Relaxed structures: ScBi

Films of ScBi with (001) faces were cut to different thicknesses. Each has the bulk's composition, and bare surfaces. The in-plane lattice was held at the bulk's, and all atoms relaxed.

The (001) surface of ScBi (Fm-3m), 5.9 Å film, relaxed in PBEsol (GPAW):
4
Lattice="4.1972 0 0 0 4.1972 0 0 0 15.9703" pbc="T T F"
Bi 2.099 2.099 6.265
Sc 0 0 6.744
Sc 2.099 2.099 9.227
Bi 0 0 9.705

The (001) surface of ScBi (Fm-3m), 8.9 Å film, relaxed in PBEsol (GPAW):
6
Lattice="4.1972 0 0 0 4.1972 0 0 0 18.9407" pbc="T T F"
Bi 2.099 2.099 6.371
Sc 0 0 6.616
Bi 0 0 9.47
Sc 2.099 2.099 9.47
Sc 0 0 12.325
Bi 2.099 2.099 12.57

The (001) surface of ScBi (Fm-3m), 11.9 Å film, relaxed in PBEsol (GPAW):
8
Lattice="4.1972 0 0 0 4.1972 0 0 0 21.911" pbc="T T F"
Bi 2.099 2.099 6.319
Sc 0 0 6.687
Sc 2.099 2.099 9.361
Bi 0 0 9.57
Bi 2.099 2.099 12.341
Sc 0 0 12.55
Sc 2.099 2.099 15.224
Bi 0 0 15.592
